Crystal record: Ga4N3Cl3 (Cm)

The starting structure is that of Al2O3 (C2/m), with O replaced by equal parts of N and Cl and Al replaced by Ga in one ordered arrangement.

PBE+D3(BJ): plane-wave DFT (Quantum ESPRESSO), gave the structure
HSE06@PBE: hybrid DFT (GPAW), at the PBE+D3(BJ) geometry
MACE-MPA-0+D3(BJ): machine-learned potential, relaxed for itself
GLLB-SC: DFT with a model potential (GPAW), at the PBE+D3(BJ) geometry

Computing times, on virtual CPUs of a shared server
Method | k-points | One run
PBE+D3(BJ) (Quantum ESPRESSO) | 8×4×8 | not given
GLLB-SC (GPAW) | 8×4×8 | 13 min on 2 CPUs
HSE06@PBE (GPAW) | 5×2×5 | 9.3 min on 4 CPUs
MACE-MPA-0+D3(BJ) | n/a | under 1 s on 1 CPU
One run is the wall time to compute the 10-atom cell from scratch, at fixed geometry with those k-points, plus any analysis of its bands, orbitals and charges, which differs between methods.

Property | Method and value
Band gap (eV) | PBE+D3(BJ) gives 1.87, HSE06@PBE gives 3.15, GLLB-SC gives 3.80
Formation energy (eV/atom) | PBE+D3(BJ) gives −0.598, MACE-MPA-0+D3(BJ) gives −0.661
Volume per atom (Å³) | PBE+D3(BJ) gives 19.17, MACE-MPA-0+D3(BJ) gives 19.51
Bulk modulus (GPa) | MACE-MPA-0+D3(BJ) gives 35
Harmonic-mean electron mass (m_e) | GLLB-SC gives 0.318

In PBE+D3(BJ) the gap is indirect; the valence edge is mainly N p; the conduction edge is mainly Ga s and N s.

At 0 K, MACE-MPA-0+D3(BJ) finds no imaginary vibration in a supercell of 40 atoms.

The crystal is monoclinic (Cm). Its primitive cell in extended XYZ format, in Å:
10
Lattice="0 3.2842 0 -2.9763 0 7.8425 7.9339 -1.6421 -1.2954" pbc="T T T"
N 3.028 1.642 6.159
N -0.333 1.642 1.848
N 0.831 0 4.395
Cl 2.61 0 -0.203
Cl 5.756 0 3.69
Cl 3.077 1.642 2.761
Ga -0.671 0 5.528
Ga 7.129 1.642 -0.192
Ga 2.456 0 5.514
Ga 0.906 1.642 3.236